Re2SSe3 (P-1)

The starting structure is a calculated one from the Open Quantum Materials Database.

How was it computed?
The geometry is from HSE06+D3 (VASP, 450 eV cutoff) under symmetry constraints. Single-point runs followed with r2SCAN+D3(BJ)-ATM+SOC (our DFT code). Values from r2SCAN+D3(BJ) (our DFT code) follow a separate relaxation.

Computing times, on virtual CPUs of a shared AMD EPYC server
Method | k-points | One run
HSE06+D3 (VASP) | 2×2×2 | not given
r2SCAN+D3(BJ) (our DFT code) | 4×5×4 | 1.9 min on 1 CPU
r2SCAN+D3(BJ)-ATM+SOC (our DFT code) | 4×5×4 | 1.8 min on 4 CPUs
MS0 (VASP) | 4×5×4 | not given
HISS (our DFT code) | 2×3×2 | 88 s on 1 CPU
One run is the wall time to compute the 12-atom cell from scratch, at fixed geometry with those k-points, plus any analysis of its bands, orbitals and charges, which differs between methods. Semilocal runs correct the energies, forces and stresses of HSE06+D3 (VASP) for a coarse k-mesh, and a single run's time leaves them out.

The formation energy's elemental references include the S8 molecule. HSE06+D3 (VASP): In tests on layered crystals, this functional mostly had a layer's own lattice within 1%, but put the layers 2 to 3% too far apart. The HSE06+D3 k-mesh is coarse, which can put its gap about 0.1 eV off.

What does the calculation predict?
Property | HSE06+D3 | r2SCAN+D3(BJ) | r2SCAN+D3(BJ)-ATM+SOC
Band gap (eV) | 1.76 | 1.19 | 1.18
Formation energy (eV/atom) | n/a | −0.546 | n/a
Volume per atom (Å³) | 20.12 | 20.24 | n/a
Harmonic-mean electron mass (m_e) | n/a | 0.770 | 0.815
Harmonic-mean hole mass (m_e) | n/a | 1.10 | n/a

In HSE06+D3 the gap is nearly direct. rVV10 in our DFT code disagrees on the formation energy, giving −0.409 eV/atom.

What is known of its stability?
At 0 K, rVV10 in our DFT code finds no imaginary vibration at the zone centre.

Where are the atoms?
The crystal is triclinic (P-1). Its primitive cell in POSCAR format:
Re2SSe3
1.0
-1.661 -1.1498 6.3656
6.5064 0 0.0211
-3.1968 5.82 0.0172
S Se Re
2 6 4
Direct
0.2689 0.236 0.1076
0.7311 0.764 0.8924
0.7385 0.2249 0.8435
0.2615 0.7751 0.1565
0.1954 0.2525 0.6344
0.8046 0.7475 0.3656
0.7769 0.2792 0.3945
0.2231 0.7208 0.6055
0.0033 0.0135 0.208
0.9967 0.9865 0.792
0.0092 0.4335 0.1826
0.9908 0.5665 0.8174